Relaxed structures: Ba2Pt4Ga3Sb

In Ba2Pt4Ga3Sb, one Pt atom in 12 (site 1 of 3) was replaced by Zn, Pd or Ag. All runs used one cell of 30 atoms, in which the atoms and the lattice relaxed.

Ba2Pt4Ga3Sb (C222), relaxed in HSE12s:
{"group": "C222", "cell": {"a": 6.473, "b": 6.561, "c": 10.215}, "sites": [["Ba", "4k", 0.25, 0.25, 0.758], ["Ga", "2c", 0, 0.5, 0.5], ["Ga", "4k", 0.25, 0.25, 0.1155], ["Pt", "2a", 0, 0, 0], ["Pt", "2b", 0, 0.5, 0], ["Pt", "4k", 0.25, 0.25, 0.3724], ["Sb", "2d", 0, 0, 0.5]]}

Zn substituting for Pt (site 1 of 3) in Ba2Pt4Ga3Sb (C222), 1 in 12, relaxed in r2SCAN:
{"group": "C222", "cell": {"a": 6.525, "b": 19.618, "c": 10.239}, "sites": [["Ba", "4k", 0.25, 0.25, 0.2428], ["Ba", "8l", 0.2494, 0.4159, 0.7577], ["Ga", "2c", 0, 0.5, 0.5], ["Ga", "4h", 0, 0.1666, 0.5], ["Ga", "4k", 0.25, 0.25, 0.8832], ["Ga", "8l", 0.2463, 0.415, 0.1168], ["Pt", "2b", 0, 0.5, 0], ["Pt", "4g", 0, 0.1682, 0], ["Pt", "4g", 0, 0.3329, 0], ["Pt", "4k", 0.25, 0.25, 0.6287], ["Pt", "8l", 0.25, 0.4167, 0.37], ["Sb", "2d", 0, 0, 0.5], ["Sb", "4h", 0, 0.3337, 0.5], ["Zn", "2a", 0, 0, 0]]}

Zn substituting for Pt (site 1 of 3) in Ba2Pt4Ga3Sb (C222), 1 in 12, relaxed in PBEsol:
{"group": "C222", "cell": {"a": 6.463, "b": 19.416, "c": 10.172}, "sites": [["Ba", "4k", 0.25, 0.25, 0.243], ["Ba", "8l", 0.2489, 0.416, 0.758], ["Ga", "2c", 0, 0.5, 0.5], ["Ga", "4h", 0, 0.1664, 0.5], ["Ga", "4k", 0.25, 0.25, 0.8811], ["Ga", "8l", 0.2477, 0.415, 0.1174], ["Pt", "2b", 0, 0.5, 0], ["Pt", "4g", 0, 0.1691, 0], ["Pt", "4g", 0, 0.3328, 0], ["Pt", "4k", 0.25, 0.25, 0.6294], ["Pt", "8l", 0.2498, 0.0832, 0.3686], ["Sb", "2d", 0, 0, 0.5], ["Sb", "4h", 0, 0.3339, 0.5], ["Zn", "2a", 0, 0, 0]]}

Zn substituting for Pt (site 1 of 3) in Ba2Pt4Ga3Sb (C222), 1 in 12, relaxed in HSE06:
{"group": "C222", "cell": {"a": 6.527, "b": 19.651, "c": 10.222}, "sites": [["Ba", "4k", 0.25, 0.25, 0.2443], ["Ba", "8l", 0.2496, 0.4159, 0.7567], ["Ga", "2c", 0, 0.5, 0.5], ["Ga", "4h", 0, 0.1663, 0.5], ["Ga", "4k", 0.25, 0.25, 0.8822], ["Ga", "8l", 0.2439, 0.4141, 0.1168], ["Pt", "2b", 0, 0.5, 0], ["Pt", "4g", 0, 0.1688, 0], ["Pt", "4g", 0, 0.332, 0], ["Pt", "4k", 0.25, 0.25, 0.6266], ["Pt", "8l", 0.2499, 0.0832, 0.371], ["Sb", "2d", 0, 0, 0.5], ["Sb", "4h", 0, 0.3339, 0.5], ["Zn", "2a", 0, 0, 0]]}

Zn substituting for Pt (site 1 of 3) in Ba2Pt4Ga3Sb (C222), 1 in 12, relaxed in HSE12s:
{"group": "C222", "cell": {"a": 6.521, "b": 19.698, "c": 10.201}, "sites": [["Ba", "4k", 0.25, 0.25, 0.2442], ["Ba", "8l", 0.2499, 0.0842, 0.7566], ["Ga", "2c", 0, 0.5, 0.5], ["Ga", "4h", 0, 0.1664, 0.5], ["Ga", "4k", 0.25, 0.25, 0.883], ["Ga", "8l", 0.242, 0.414, 0.1168], ["Pt", "2b", 0, 0.5, 0], ["Pt", "4g", 0, 0.1677, 0], ["Pt", "4g", 0, 0.3312, 0], ["Pt", "4k", 0.25, 0.25, 0.626], ["Pt", "8l", 0.2499, 0.4168, 0.372], ["Sb", "2d", 0, 0, 0.5], ["Sb", "4h", 0, 0.3338, 0.5], ["Zn", "2a", 0, 0, 0]]}

Pd substituting for Pt (site 1 of 3) in Ba2Pt4Ga3Sb (C222), 1 in 12, relaxed in r2SCAN:
{"group": "C222", "cell": {"a": 6.501, "b": 19.632, "c": 10.232}, "sites": [["Ba", "4k", 0.25, 0.25, 0.2414], ["Ba", "8l", 0.2488, 0.0835, 0.7586], ["Ga", "2c", 0, 0.5, 0.5], ["Ga", "4h", 0, 0.1668, 0.5], ["Ga", "4k", 0.25, 0.25, 0.8843], ["Ga", "8l", 0.2459, 0.4163, 0.1158], ["Pd", "2a", 0, 0, 0], ["Pt", "2b", 0, 0.5, 0], ["Pt", "4g", 0, 0.1641, 0], ["Pt", "4g", 0, 0.3314, 0], ["Pt", "4k", 0.25, 0.25, 0.6297], ["Pt", "8l", 0.2496, 0.4167, 0.3702], ["Sb", "2d", 0, 0, 0.5], ["Sb", "4h", 0, 0.3333, 0.5]]}

Pd substituting for Pt (site 1 of 3) in Ba2Pt4Ga3Sb (C222), 1 in 12, relaxed in PBEsol:
{"group": "C222", "cell": {"a": 6.44, "b": 19.425, "c": 10.168}, "sites": [["Ba", "4k", 0.25, 0.25, 0.2413], ["Ba", "8l", 0.2493, 0.0836, 0.7586], ["Ga", "2c", 0, 0.5, 0.5], ["Ga", "4h", 0, 0.1668, 0.5], ["Ga", "4k", 0.25, 0.25, 0.883], ["Ga", "8l", 0.2475, 0.4165, 0.1169], ["Pd", "2a", 0, 0, 0], ["Pt", "2b", 0, 0.5, 0], ["Pt", "4g", 0, 0.1649, 0], ["Pt", "4g", 0, 0.3321, 0], ["Pt", "4k", 0.25, 0.25, 0.631], ["Pt", "8l", 0.2499, 0.4167, 0.3689], ["Sb", "2d", 0, 0, 0.5], ["Sb", "4h", 0, 0.3333, 0.5]]}

Pd substituting for Pt (site 1 of 3) in Ba2Pt4Ga3Sb (C222), 1 in 12, relaxed in HSE06:
{"group": "C222", "cell": {"a": 6.494, "b": 19.641, "c": 10.226}, "sites": [["Ba", "4k", 0.25, 0.25, 0.2424], ["Ba", "8l", 0.2489, 0.0835, 0.7578], ["Ga", "2c", 0, 0.5, 0.5], ["Ga", "4h", 0, 0.1668, 0.5], ["Ga", "4k", 0.25, 0.25, 0.8835], ["Ga", "8l", 0.2462, 0.4161, 0.1157], ["Pd", "2a", 0, 0, 0], ["Pt", "2b", 0, 0.5, 0], ["Pt", "4g", 0, 0.1648, 0], ["Pt", "4g", 0, 0.3314, 0], ["Pt", "4k", 0.25, 0.25, 0.6281], ["Pt", "8l", 0.2497, 0.4167, 0.3715], ["Sb", "2d", 0, 0, 0.5], ["Sb", "4h", 0, 0.3334, 0.5]]}

Pd substituting for Pt (site 1 of 3) in Ba2Pt4Ga3Sb (C222), 1 in 12, relaxed in HSE12s:
{"group": "C222", "cell": {"a": 6.493, "b": 19.655, "c": 10.209}, "sites": [["Ba", "4k", 0.25, 0.25, 0.2425], ["Ba", "8l", 0.2487, 0.0835, 0.7579], ["Ga", "2c", 0, 0.5, 0.5], ["Ga", "4h", 0, 0.1667, 0.5], ["Ga", "4k", 0.25, 0.25, 0.8839], ["Ga", "8l", 0.2459, 0.4161, 0.1152], ["Pd", "2a", 0, 0, 0], ["Pt", "2b", 0, 0.5, 0], ["Pt", "4g", 0, 0.1648, 0], ["Pt", "4g", 0, 0.3312, 0], ["Pt", "4k", 0.25, 0.25, 0.6272], ["Pt", "8l", 0.2497, 0.4167, 0.3722], ["Sb", "2d", 0, 0, 0.5], ["Sb", "4h", 0, 0.3334, 0.5]]}

Ag substituting for Pt (site 1 of 3) in Ba2Pt4Ga3Sb (C222), 1 in 12, relaxed in r2SCAN:
{"group": "C222", "cell": {"a": 6.512, "b": 19.807, "c": 10.204}, "sites": [["Ag", "2a", 0, 0, 0], ["Ba", "4k", 0.25, 0.25, 0.2433], ["Ba", "8l", 0.2487, 0.0844, 0.7576], ["Ga", "2c", 0, 0.5, 0.5], ["Ga", "4h", 0, 0.1666, 0.5], ["Ga", "4k", 0.25, 0.25, 0.883], ["Ga", "8l", 0.2376, 0.4133, 0.1171], ["Pt", "2b", 0, 0.5, 0], ["Pt", "4g", 0, 0.1647, 0], ["Pt", "4g", 0, 0.3292, 0], ["Pt", "4k", 0.25, 0.25, 0.6279], ["Pt", "8l", 0.2494, 0.4168, 0.3705], ["Sb", "2d", 0, 0, 0.5], ["Sb", "4h", 0, 0.3336, 0.5]]}

Ag substituting for Pt (site 1 of 3) in Ba2Pt4Ga3Sb (C222), 1 in 12, relaxed in PBEsol:
{"group": "C222", "cell": {"a": 6.443, "b": 19.609, "c": 10.144}, "sites": [["Ag", "2a", 0, 0, 0], ["Ba", "4k", 0.25, 0.25, 0.2434], ["Ba", "8l", 0.2495, 0.0844, 0.7578], ["Ga", "2c", 0, 0.5, 0.5], ["Ga", "4h", 0, 0.1665, 0.5], ["Ga", "4k", 0.25, 0.25, 0.8812], ["Ga", "8l", 0.2402, 0.4135, 0.1176], ["Pt", "2b", 0, 0.5, 0], ["Pt", "4g", 0, 0.1664, 0], ["Pt", "4g", 0, 0.3298, 0], ["Pt", "4k", 0.25, 0.25, 0.6288], ["Pt", "8l", 0.2498, 0.4169, 0.3691], ["Sb", "2d", 0, 0, 0.5], ["Sb", "4h", 0, 0.3337, 0.5]]}

Ag substituting for Pt (site 1 of 3) in Ba2Pt4Ga3Sb (C222), 1 in 12, relaxed in HSE06:
{"group": "C222", "cell": {"a": 6.489, "b": 19.884, "c": 10.198}, "sites": [["Ag", "2a", 0, 0, 0], ["Ba", "4k", 0.25, 0.25, 0.2443], ["Ba", "8l", 0.2487, 0.0844, 0.7567], ["Ga", "2c", 0, 0.5, 0.5], ["Ga", "4h", 0, 0.1665, 0.5], ["Ga", "4k", 0.25, 0.25, 0.8822], ["Ga", "8l", 0.2372, 0.4129, 0.1171], ["Pt", "2b", 0, 0.5, 0], ["Pt", "4g", 0, 0.1655, 0], ["Pt", "4g", 0, 0.3288, 0], ["Pt", "4k", 0.25, 0.25, 0.6261], ["Pt", "8l", 0.2495, 0.4168, 0.3718], ["Sb", "2d", 0, 0, 0.5], ["Sb", "4h", 0, 0.3337, 0.5]]}

Ag substituting for Pt (site 1 of 3) in Ba2Pt4Ga3Sb (C222), 1 in 12, relaxed in HSE12s:
{"group": "C222", "cell": {"a": 6.493, "b": 19.885, "c": 10.182}, "sites": [["Ag", "2a", 0, 0, 0], ["Ba", "4k", 0.25, 0.25, 0.2443], ["Ba", "8l", 0.2484, 0.0844, 0.7567], ["Ga", "2c", 0, 0.5, 0.5], ["Ga", "4h", 0, 0.1665, 0.5], ["Ga", "4k", 0.25, 0.25, 0.8827], ["Ga", "8l", 0.2361, 0.4127, 0.1167], ["Pt", "2b", 0, 0.5, 0], ["Pt", "4g", 0, 0.1651, 0], ["Pt", "4g", 0, 0.3284, 0], ["Pt", "4k", 0.25, 0.25, 0.6254], ["Pt", "8l", 0.2494, 0.4168, 0.3727], ["Sb", "2d", 0, 0, 0.5], ["Sb", "4h", 0, 0.3336, 0.5]]}
